Crystal record: K4PBr (R-3m)

This crystal was modelled from K4PCl (R-3m; itself made from K2Se by substitution) by replacing Cl by Br.

We optimised the atoms and lattice with plane-wave PBEsol, keeping the symmetry. For comparison we relaxed it with the machine-learned potential PET-OMAD-S and r2SCAN.

Computing times, on virtual CPUs of a shared Intel Xeon (Granite Rapids) server
Method | k-points | One run
PBEsol | 7×7×7 | 56 s on 1 CPU
r2SCAN | 7×7×7 | 35 s on 1 CPU
PET-OMAD-S | n/a | under 1 s on 1 CPU
One run is the wall time to compute the 6-atom cell from scratch, at fixed geometry with those k-points, plus any analysis of its bands, orbitals and charges, which differs between methods.

The density of states is a broadened average over interpolated bands, and can be 20% or more from the value at the Fermi level itself. The orbitals' densities at the program's own Fermi level add up to more than the PBEsol density of states. Two such values in three are over 10% too low, and some by half. The formation energy's elemental references include the Br2 molecule and orthorhombic P.

Property | PBEsol | PET-OMAD-S | r2SCAN
Formation energy (eV/atom) | −0.731 | −0.722 | −0.877
Volume per atom (Å³) | 39.54 | 39.52 | 40.45
Bulk modulus (GPa) | 11 | 10 | n/a
Density of states at E_F (states/eV per atom) | 0.13 | n/a | n/a
Shear modulus (GPa) | 6 | 7 | n/a
Highest phonon at Γ (cm⁻¹) | 217 | 216 | 222

It has no band gap in PBEsol, and the states at the Fermi level are mainly P p.

At 0 K, PBEsol finds no imaginary vibration at the zone centre.

The crystal is trigonal, R-3m (No. 166, hexagonal axes), with a = 5.566 Å, c = 26.524 Å. Its sites are P 3b (0, 0, 1/2); Br 3a (0, 0, 0); K 6c (0, 0, 0.3853), 6c (0, 0, 0.1402).